Monoclinic MgCdSeS from first principles

MgCdSeS was built from MgCdTe2 (I-42d) by replacing Te by Se, then making a 2 + 2 superlattice of Se and S (110) planes.

Method
We optimised the atoms and lattice with plane-wave PBEsol in VASP, keeping the symmetry. We then ran the hybrid HSE06@PBE (GPAW) on the result. For comparison we relaxed it with the machine-learned potential PET-OMAD-S.

Computing times, on virtual CPUs of a shared server
Method | k-points | One run
PBEsol (VASP) | 4×4×3 | not given
HSE06@PBE (GPAW) | 2×2×2 | 4 min on 4 CPUs
PET-OMAD-S | n/a | under 1 s on 1 CPU
One run is the wall time to compute the 16-atom cell from scratch, at fixed geometry with those k-points, plus any analysis of its bands, orbitals and charges, which differs between methods.

The formation energy's elemental references include the S8 molecule.

Structure
The crystal is monoclinic (Pc). Its primitive cell in fractional coordinates:
a, b, c = 7.194, 7.194, 8.305 Å; α, β, γ = 90°, 90°, 109.66°
Mg 0.4942 0.007 0.74
Mg 0.0062 0.4926 0.26
Mg 0.0062 0.9926 0.99
Mg 0.4942 0.507 0.51
Cd 0.9942 0.5052 0.7428
Cd 0.506 0.9945 0.2573
Cd 0.506 0.4945 0.9927
Cd 0.9942 0.0052 0.5072
S 0.6195 0.3696 0.7387
S 0.1316 0.88 0.7495
S 0.6195 0.8696 0.5113
S 0.1316 0.38 0.5005
Se 0.1184 0.869 0.2493
Se 0.6298 0.382 0.2615
Se 0.1184 0.369 0.0007
Se 0.6298 0.882 0.9885

Properties
Method | Band gap (eV) | Formation energy (eV/atom) | Volume per atom (Å³) | Bulk modulus (GPa)
PBEsol | 1.61 | −0.947 | 25.30 | n/a
HSE06@PBE | 2.60 | n/a | n/a | n/a
PET-OMAD-S | n/a | −0.953 | 25.27 | 53

In PBEsol the gap is nearly direct in this ordered cell; the valence edge is mainly Se p; the conduction edge is mainly Cd s, S s and Se s. Local-orbital revPBE in the program SIESTA disagrees on the volume per atom, giving 27.11 Å³.

Stability
At 0 K, PET-OMAD-S finds no imaginary vibration at the zone centre.